Relaxed structures: LaBi2O4Cl

Biaxial strain was applied to LaBi2O4Cl in the (001) plane. Positive strain is tensile. The atoms and the rest of the lattice relaxed, so that the only stress is the imposed one.

LaBi2O4Cl (P4/mmm), relaxed in r2SCAN (VASP):
{"group": "P4/mmm", "cell": {"a": 3.956, "c": 9.14}, "sites": [["Bi", "2h", 0.5, 0.5, 0.2834], ["Cl", "1b", 0, 0, 0.5], ["La", "1a", 0, 0, 0], ["O", "4i", 0, 0.5, 0.166]]}

LaBi2O4Cl (P4/mmm), relaxed in PBEsol+D3(BJ)-ATM (our DFT code):
{"group": "P4/mmm", "cell": {"a": 3.91, "c": 8.836}, "sites": [["Bi", "2h", 0.5, 0.5, 0.2915], ["Cl", "1b", 0, 0, 0.5], ["La", "1a", 0, 0, 0], ["O", "4i", 0, 0.5, 0.1695]]}

LaBi2O4Cl (P4/mmm), relaxed in r2SCAN+rVV10 (VASP):
{"group": "P4/mmm", "cell": {"a": 3.943, "c": 9.04}, "sites": [["Bi", "2h", 0.5, 0.5, 0.2863], ["Cl", "1b", 0, 0, 0.5], ["La", "1a", 0, 0, 0], ["O", "4i", 0, 0.5, 0.1675]]}

LaBi2O4Cl (P4/mmm), -0.5% biaxial strain in the (001) plane, relaxed in r2SCAN (VASP):
{"group": "P4/mmm", "cell": {"a": 3.936, "c": 9.174}, "sites": [["Bi", "2h", 0.5, 0.5, 0.2839], ["Cl", "1b", 0, 0, 0.5], ["La", "1a", 0, 0, 0], ["O", "4i", 0, 0.5, 0.166]]}

LaBi2O4Cl (P4/mmm), -0.5% biaxial strain in the (001) plane, relaxed in PBEsol (VASP):
{"group": "P4/mmm", "cell": {"a": 3.915, "c": 9.03}, "sites": [["Bi", "2h", 0.5, 0.5, 0.2875], ["Cl", "1b", 0, 0, 0.5], ["La", "1a", 0, 0, 0], ["O", "4i", 0, 0.5, 0.1669]]}

LaBi2O4Cl (P4/mmm), -0.5% biaxial strain in the (001) plane, relaxed in PBEsol+D3(BJ)-ATM (our DFT code):
{"group": "P4/mmm", "cell": {"a": 3.89, "c": 8.869}, "sites": [["Bi", "2h", 0.5, 0.5, 0.2919], ["Cl", "1b", 0, 0, 0.5], ["La", "1a", 0, 0, 0], ["O", "4i", 0, 0.5, 0.1695]]}

LaBi2O4Cl (P4/mmm), +0.5% biaxial strain in the (001) plane, relaxed in r2SCAN (VASP):
{"group": "P4/mmm", "cell": {"a": 3.976, "c": 9.109}, "sites": [["Bi", "2h", 0.5, 0.5, 0.2829], ["Cl", "1b", 0, 0, 0.5], ["La", "1a", 0, 0, 0], ["O", "4i", 0, 0.5, 0.1659]]}

LaBi2O4Cl (P4/mmm), +0.5% biaxial strain in the (001) plane, relaxed in PBEsol (VASP):
{"group": "P4/mmm", "cell": {"a": 3.954, "c": 8.965}, "sites": [["Bi", "2h", 0.5, 0.5, 0.2865], ["Cl", "1b", 0, 0, 0.5], ["La", "1a", 0, 0, 0], ["O", "4i", 0, 0.5, 0.1668]]}

LaBi2O4Cl (P4/mmm), +0.5% biaxial strain in the (001) plane, relaxed in PBEsol+D3(BJ)-ATM (our DFT code):
{"group": "P4/mmm", "cell": {"a": 3.929, "c": 8.803}, "sites": [["Bi", "2h", 0.5, 0.5, 0.291], ["Cl", "1b", 0, 0, 0.5], ["La", "1a", 0, 0, 0], ["O", "4i", 0, 0.5, 0.1694]]}

LaBi2O4Cl (P4/mmm), +1% biaxial strain in the (001) plane, relaxed in r2SCAN (VASP):
{"group": "P4/mmm", "cell": {"a": 3.995, "c": 9.078}, "sites": [["Bi", "2h", 0.5, 0.5, 0.2824], ["Cl", "1b", 0, 0, 0.5], ["La", "1a", 0, 0, 0], ["O", "4i", 0, 0.5, 0.1658]]}

LaBi2O4Cl (P4/mmm), +1% biaxial strain in the (001) plane, relaxed in PBEsol (VASP):
{"group": "P4/mmm", "cell": {"a": 3.974, "c": 8.933}, "sites": [["Bi", "2h", 0.5, 0.5, 0.286], ["Cl", "1b", 0, 0, 0.5], ["La", "1a", 0, 0, 0], ["O", "4i", 0, 0.5, 0.1667]]}

LaBi2O4Cl (P4/mmm), +1% biaxial strain in the (001) plane, relaxed in PBEsol+D3(BJ)-ATM (our DFT code):
{"group": "P4/mmm", "cell": {"a": 3.949, "c": 8.771}, "sites": [["Bi", "2h", 0.5, 0.5, 0.2905], ["Cl", "1b", 0, 0, 0.5], ["La", "1a", 0, 0, 0], ["O", "4i", 0, 0.5, 0.1693]]}

LaBi2O4Cl (P4/mmm), +1% biaxial strain in the (001) plane, relaxed in r2SCAN+rVV10 (VASP):
{"group": "P4/mmm", "cell": {"a": 3.983, "c": 8.974}, "sites": [["Bi", "2h", 0.5, 0.5, 0.2854], ["Cl", "1b", 0, 0, 0.5], ["La", "1a", 0, 0, 0], ["O", "4i", 0, 0.5, 0.1674]]}

LaBi2O4Cl (P4/mmm), +1% biaxial strain in the (001) plane, other dimensions held, relaxed in r2SCAN (VASP):
{"group": "P4/mmm", "cell": {"a": 3.995, "c": 9.141}, "sites": [["Bi", "2h", 0.5, 0.5, 0.2811], ["Cl", "1b", 0, 0, 0.5], ["La", "1a", 0, 0, 0], ["O", "4i", 0, 0.5, 0.1651]]}

LaBi2O4Cl (P4/mmm), +1% biaxial strain in the (001) plane, other dimensions held, relaxed in PBEsol (VASP):
{"group": "P4/mmm", "cell": {"a": 3.974, "c": 8.996}, "sites": [["Bi", "2h", 0.5, 0.5, 0.2847], ["Cl", "1b", 0, 0, 0.5], ["La", "1a", 0, 0, 0], ["O", "4i", 0, 0.5, 0.166]]}

LaBi2O4Cl (P4/mmm), +1% biaxial strain in the (001) plane, other dimensions held, relaxed in PBEsol+D3(BJ)-ATM (our DFT code):
{"group": "P4/mmm", "cell": {"a": 3.949, "c": 8.835}, "sites": [["Bi", "2h", 0.5, 0.5, 0.2892], ["Cl", "1b", 0, 0, 0.5], ["La", "1a", 0, 0, 0], ["O", "4i", 0, 0.5, 0.1686]]}
